Relaxed structures: C7H6N4S

In C7H6N4S, every S atom was replaced by O or Se. Each began in the structure of C7H6N4S, and the atoms and the lattice relaxed within its symmetry.

C7H6N4S (P-1), relaxed in r2SCAN+D3(BJ):
{"group": "P-1", "cell": {"a": 3.818, "b": 8.582, "c": 11.804, "alpha": 87.1, "beta": 88.81, "gamma": 82.93}, "sites": [["C", "2i", 0.1523, 0.7295, 0.527], ["C", "2i", 0.1856, 0.1641, 0.9421], ["C", "2i", 0.3267, 0.1427, 0.8329], ["C", "2i", 0.4234, 0.596, 0.2541], ["C", "2i", 0.4366, 0.8205, 0.3446], ["C", "2i", 0.4425, 0.4699, 0.172], ["C", "2i", 0.4727, 0.2506, 0.76], ["H", "2i", 0.0004, 0.3674, 0.4528], ["H", "2i", 0.0147, 0.1585, 0.4678], ["H", "2i", 0.2858, 0.574, 0.8502], ["H", "2i", 0.311, 0.5131, 0.0932], ["H", "2i", 0.3144, 0.3715, 0.2072], ["H", "2i", 0.3671, 0.7237, 0.587], ["N", "2i", 0.0618, 0.1843, 0.0314], ["N", "2i", 0.2847, 0.5783, 0.3572], ["N", "2i", 0.291, 0.7136, 0.4128], ["N", "2i", 0.499, 0.9671, 0.3569], ["S", "2i", 0.3278, 0.971, 0.7621]]}

C7H6N4S (P-1), relaxed in rVV10:
{"group": "P-1", "cell": {"a": 3.814, "b": 8.548, "c": 11.802, "alpha": 87.08, "beta": 88.39, "gamma": 82.49}, "sites": [["C", "2i", 0.1464, 0.7292, 0.5294], ["C", "2i", 0.1819, 0.1642, 0.944], ["C", "2i", 0.3258, 0.1417, 0.8343], ["C", "2i", 0.4249, 0.5952, 0.2532], ["C", "2i", 0.4338, 0.8217, 0.3451], ["C", "2i", 0.4457, 0.4688, 0.1697], ["C", "2i", 0.4726, 0.2499, 0.7605], ["H", "2i", 0.0054, 0.3691, 0.4498], ["H", "2i", 0.0246, 0.1577, 0.465], ["H", "2i", 0.2798, 0.577, 0.8529], ["H", "2i", 0.3146, 0.3695, 0.2042], ["H", "2i", 0.3153, 0.514, 0.0904], ["H", "2i", 0.3631, 0.7234, 0.5894], ["N", "2i", 0.0549, 0.1848, 0.0343], ["N", "2i", 0.2838, 0.5762, 0.3573], ["N", "2i", 0.2879, 0.7134, 0.414], ["N", "2i", 0.4936, 0.9702, 0.3577], ["S", "2i", 0.33, 0.9665, 0.7633]]}

C7H6N4S (P-1), relaxed in r2SCAN+rVV10:
{"group": "P-1", "cell": {"a": 3.782, "b": 8.557, "c": 11.77, "alpha": 87.01, "beta": 89.34, "gamma": 83.0}, "sites": [["C", "2i", 0.1529, 0.7299, 0.5273], ["C", "2i", 0.1835, 0.1639, 0.9421], ["C", "2i", 0.3248, 0.1421, 0.8329], ["C", "2i", 0.424, 0.5958, 0.2545], ["C", "2i", 0.4394, 0.8207, 0.3449], ["C", "2i", 0.4411, 0.4693, 0.1724], ["C", "2i", 0.471, 0.2504, 0.7598], ["H", "2i", 0.0021, 0.3673, 0.4527], ["H", "2i", 0.0151, 0.1575, 0.4682], ["H", "2i", 0.2851, 0.5752, 0.8496], ["H", "2i", 0.307, 0.5128, 0.093], ["H", "2i", 0.3113, 0.3706, 0.2077], ["H", "2i", 0.37, 0.7239, 0.5883], ["N", "2i", 0.0587, 0.1844, 0.0313], ["N", "2i", 0.2853, 0.578, 0.3577], ["N", "2i", 0.2931, 0.7136, 0.4133], ["N", "2i", 0.4972, 0.0321, 0.6428], ["S", "2i", 0.325, 0.9698, 0.7622]]}

C7H6N4O (P-1), relaxed in rVV10:
{"group": "P-1", "cell": {"a": 4.093, "b": 7.97, "c": 11.676, "alpha": 96.48, "beta": 90.31, "gamma": 104.77}, "sites": [["C", "2i", 0.0367, 0.4294, 0.2628], ["C", "2i", 0.1307, 0.2394, 0.5227], ["C", "2i", 0.1544, 0.576, 0.1918], ["C", "2i", 0.2242, 0.7294, 0.7626], ["C", "2i", 0.2245, 0.8214, 0.6644], ["C", "2i", 0.377, 0.1736, 0.0596], ["C", "2i", 0.4819, 0.839, 0.8325], ["H", "2i", 0.0467, 0.3602, 0.825], ["H", "2i", 0.0869, 0.8006, 0.4231], ["H", "2i", 0.2353, 0.5287, 0.1072], ["H", "2i", 0.2599, 0.1343, 0.5089], ["H", "2i", 0.3086, 0.3579, 0.564], ["H", "2i", 0.368, 0.6751, 0.2354], ["N", "2i", 0.0177, 0.2784, 0.4124], ["N", "2i", 0.1769, 0.4302, 0.3664], ["N", "2i", 0.2636, 0.1897, 0.9708], ["N", "2i", 0.455, 0.9745, 0.6705], ["O", "2i", 0.377, 0.0151, 0.221]]}

C7H6N4O (P-1), relaxed in r2SCAN+rVV10:
{"group": "P-1", "cell": {"a": 4.046, "b": 7.914, "c": 11.735, "alpha": 96.73, "beta": 90.42, "gamma": 103.9}, "sites": [["C", "2i", 0.041, 0.4288, 0.2636], ["C", "2i", 0.1266, 0.2389, 0.5203], ["C", "2i", 0.1637, 0.5749, 0.1942], ["C", "2i", 0.2198, 0.7286, 0.763], ["C", "2i", 0.2232, 0.8199, 0.6657], ["C", "2i", 0.3826, 0.1729, 0.0601], ["C", "2i", 0.4759, 0.8382, 0.8324], ["H", "2i", 0.0361, 0.3592, 0.8233], ["H", "2i", 0.0926, 0.8005, 0.4269], ["H", "2i", 0.248, 0.5269, 0.1109], ["H", "2i", 0.2587, 0.1336, 0.5068], ["H", "2i", 0.3014, 0.3569, 0.562], ["H", "2i", 0.3763, 0.6719, 0.2389], ["N", "2i", 0.0157, 0.2788, 0.4112], ["N", "2i", 0.1761, 0.4283, 0.3665], ["N", "2i", 0.2679, 0.1874, 0.9721], ["N", "2i", 0.4526, 0.9714, 0.6728], ["O", "2i", 0.3846, 0.0186, 0.2205]]}

C7H6N4Se (P-1), relaxed in r2SCAN+rVV10:
{"group": "P-1", "cell": {"a": 3.789, "b": 8.314, "c": 12.485, "alpha": 87.82, "beta": 83.74, "gamma": 81.47}, "sites": [["C", "2i", 0.1771, 0.7222, 0.5171], ["C", "2i", 0.1949, 0.1568, 0.9462], ["C", "2i", 0.3103, 0.1352, 0.8373], ["C", "2i", 0.4031, 0.4854, 0.1596], ["C", "2i", 0.4165, 0.6034, 0.2447], ["C", "2i", 0.4589, 0.2428, 0.7648], ["C", "2i", 0.4712, 0.8216, 0.3416], ["H", "2i", 0.0051, 0.1634, 0.4718], ["H", "2i", 0.033, 0.62, 0.5389], ["H", "2i", 0.2542, 0.3888, 0.1918], ["H", "2i", 0.2711, 0.5454, 0.092], ["H", "2i", 0.3295, 0.5707, 0.8731], ["H", "2i", 0.3934, 0.7184, 0.5685], ["N", "2i", 0.0919, 0.1755, 0.0366], ["N", "2i", 0.2859, 0.5786, 0.3459], ["N", "2i", 0.3217, 0.7082, 0.4053], ["N", "2i", 0.4572, 0.0339, 0.6368], ["Se", "2i", 0.2747, 0.9475, 0.7613]]}
